Crystal record: Mo4Sn3PbO16 (R3)

Mo4Sn3PbO16 was derived from WSnO4 (P213) by replacing W by Mo, then replacing 25% of the Sn by Pb in an ordered pattern.

Structure relaxed by HSE06 in a DFT program. Relaxed separately: r2SCAN and the machine-learned potential PET-OMAD-S.

Computing times, on virtual CPUs of a shared Intel Xeon server
Method | k-points | One run
HSE06 | 2×2×2 | 73 s on 2 CPUs
r2SCAN | 3×3×3 | 93 s on 1 CPU
r2SCAN (second run) | 3×3×3 | 1.8 min on 1 CPU
DD-RSH-CAM | 2×2×2 | 1.9 min on 2 CPUs
PET-OMAD-S | n/a | under 1 s on 1 CPU
One run is the wall time to compute the 24-atom cell from scratch, at fixed geometry with those k-points, plus any analysis of its bands, orbitals and charges, which differs between methods. One run of DD-RSH-CAM leaves out the run for its permittivity. Semilocal runs correct the energies, forces and stresses of HSE06 for a coarse k-mesh, and a single run's time leaves them out.

Spin-orbit coupling is left out of the properties listed below, though the crystal holds Pb. The HSE06 k-mesh is coarse, which can put its gap about 0.05 eV off.

data_Mo4Sn3PbO16
_symmetry_space_group_name_H-M 'R3'
_symmetry_Int_Tables_number 146
_cell_length_a 10.636
_cell_length_b 10.636
_cell_length_c 13.182
_cell_angle_alpha 90
_cell_angle_beta 90
_cell_angle_gamma 120
loop_
_atom_site_label
_atom_site_fract_x
_atom_site_fract_y
_atom_site_fract_z
O1 0 0 0.8004
O2 0.1464 0.3812 0.069
O3 0.1407 0.1895 0.2191
O4 0.0326 0.1701 0.6252
O5 0.5891 0.0019 0.136
O6 0.2145 0.1633 0.0122
Pb1 0 0 0.3318
Sn1 0.4533 0.0525 0.2284
Mo1 0 0 0.6696
Mo2 0.2285 0.2847 0.1094

Property | Method and value
Band gap (eV) | HSE06 gives 4.35, r2SCAN gives 3.28
Formation energy (eV/atom) | HSE06 gives −1.747, r2SCAN gives −1.907
Volume per atom (Å³) | HSE06 gives 17.94, r2SCAN gives 16.49, PET-OMAD-S gives 16.31
Bulk modulus (GPa) | PET-OMAD-S gives 22
Harmonic-mean electron mass (m_e) | r2SCAN gives 4.626

In HSE06 the gap is nearly direct.

At 0 K, HSE06 finds no imaginary vibration at the zone centre.